Relaxed structures: ReSi

In ReSi, one Re atom in 16 was replaced by Mn, Ru or Cd. All runs used one cell of 32 atoms, in which the atoms and the lattice relaxed.

Mn substituting for Re in ReSi (P213), 1 in 16, spin-polarized, relaxed in PBEsol (VASP):
{"group": "R3", "cell": {"a": 13.441, "c": 8.222}, "sites": [["Mn", "3a", 0, 0, 0.8868], ["Re", "9b", 0.0452, 0.2034, 0.7058], ["Re", "9b", 0.0453, 0.7056, 0.7052], ["Re", "9b", 0.1275, 0.0071, 0.3721], ["Re", "9b", 0.161, 0.4558, 0.7035], ["Re", "9b", 0.1666, 0.3334, 0.2192], ["Si", "3a", 0, 0, 0.6044], ["Si", "9b", 0.0202, 0.3851, 0.1351], ["Si", "9b", 0.0213, 0.8868, 0.1311], ["Si", "9b", 0.0318, 0.813, 0.4675], ["Si", "9b", 0.1666, 0.3335, 0.9288], ["Si", "9b", 0.1892, 0.7151, 0.4682]]}

Ru substituting for Re in ReSi (P213), 1 in 16, relaxed in PBEsol (VASP):
{"group": "R3", "cell": {"a": 13.468, "c": 8.238}, "sites": [["Re", "9b", 0.0002, 0.5008, 0.8641], ["Re", "9b", 0.0061, 0.627, 0.3779], ["Re", "9b", 0.0071, 0.1279, 0.3793], ["Re", "9b", 0.0379, 0.2127, 0.7119], ["Re", "9b", 0.1723, 0.4614, 0.7109], ["Ru", "3a", 0, 0, 0.8646], ["Si", "3a", 0, 0, 0.1526], ["Si", "9b", 0.0501, 0.8555, 0.9473], ["Si", "9b", 0.0523, 0.3551, 0.9493], ["Si", "9b", 0.1354, 0.1151, 0.6174], ["Si", "9b", 0.1466, 0.6988, 0.9487], ["Si", "9b", 0.1665, 0.8331, 0.4875]]}

Cd substituting for Re in ReSi (P213), 1 in 16, relaxed in PBEsol (VASP):
{"group": "R3", "cell": {"a": 13.517, "c": 8.302}, "sites": [["Cd", "3a", 0, 0, 0.4082], ["Re", "9b", 0.0448, 0.7052, 0.204], ["Re", "9b", 0.0472, 0.2037, 0.1984], ["Re", "9b", 0.1294, 0.0075, 0.8707], ["Re", "9b", 0.1623, 0.4555, 0.2077], ["Re", "9b", 0.1667, 0.3357, 0.7173], ["Si", "3a", 0, 0, 0.0924], ["Si", "9b", 0.0053, 0.502, 0.0935], ["Si", "9b", 0.0182, 0.383, 0.6353], ["Si", "9b", 0.0209, 0.8774, 0.6459], ["Si", "9b", 0.0312, 0.8126, 0.9659], ["Si", "9b", 0.1872, 0.7242, 0.961]]}

Cd substituting for Re in ReSi (P213), 1 in 16, relaxed in r2SCAN (VASP):
{"group": "R3", "cell": {"a": 13.548, "c": 8.321}, "sites": [["Cd", "3a", 0, 0, 0.4069], ["Re", "9b", 0.0444, 0.7059, 0.2047], ["Re", "9b", 0.047, 0.2042, 0.1992], ["Re", "9b", 0.1293, 0.007, 0.871], ["Re", "9b", 0.1633, 0.456, 0.2078], ["Re", "9b", 0.1667, 0.3356, 0.7165], ["Si", "3a", 0, 0, 0.0911], ["Si", "9b", 0.0052, 0.5019, 0.0935], ["Si", "9b", 0.0186, 0.383, 0.6357], ["Si", "9b", 0.0213, 0.8774, 0.6462], ["Si", "9b", 0.0311, 0.8125, 0.9656], ["Si", "9b", 0.1875, 0.7255, 0.9606]]}
